Relaxed structures: KTaO3

In KTaO3, a fraction x of the K atoms was replaced by Cs. Every composition used one cell of 10 atoms with 2 of these sites, and the atoms and the lattice relaxed.

KTaO3 (Pm-3m), relaxed in rMS-RPBEl (VASP):
{"group": "Pm-3m", "cell": {"a": 4.027}, "sites": [["K", "1a", 0, 0, 0], ["O", "3c", 0, 0.5, 0.5], ["Ta", "1b", 0.5, 0.5, 0.5]]}

CsKTa2O6 (Fm-3m), unstable to distortion according to a learned potential, relaxed in PBEsol (VASP):
{"group": "Fm-3m", "cell": {"a": 8.094}, "sites": [["Cs", "4a", 0, 0, 0], ["K", "4b", 0, 0, 0.5], ["O", "24d", 0, 0.25, 0.25], ["Ta", "8c", 0.25, 0.25, 0.25]]}

CsKTa2O6 (Fm-3m), unstable to distortion according to a learned potential, relaxed in r2SCAN (VASP):
{"group": "Fm-3m", "cell": {"a": 8.119}, "sites": [["Cs", "4a", 0, 0, 0], ["K", "4b", 0, 0, 0.5], ["O", "24d", 0, 0.25, 0.25], ["Ta", "8c", 0.25, 0.25, 0.25]]}

CsKTa2O6 (Fm-3m), unstable to distortion according to a learned potential, relaxed in LDA (GPAW):
{"group": "Fm-3m", "cell": {"a": 8.012}, "sites": [["Cs", "4a", 0, 0, 0], ["K", "4b", 0, 0, 0.5], ["O", "24d", 0, 0.25, 0.25], ["Ta", "8c", 0.25, 0.25, 0.25]]}

CsKTa2O6 (Fm-3m), unstable to distortion according to a learned potential, relaxed in rMS-RPBEl (VASP):
{"group": "Fm-3m", "cell": {"a": 8.172}, "sites": [["Cs", "4a", 0, 0, 0], ["K", "4b", 0, 0, 0.5], ["O", "24d", 0, 0.25, 0.25], ["Ta", "8c", 0.25, 0.25, 0.25]]}

CsTaO3 (Pm-3m), relaxed in rMS-RPBEl (VASP):
{"group": "Pm-3m", "cell": {"a": 4.138}, "sites": [["Cs", "1a", 0, 0, 0], ["O", "3c", 0, 0.5, 0.5], ["Ta", "1b", 0.5, 0.5, 0.5]]}
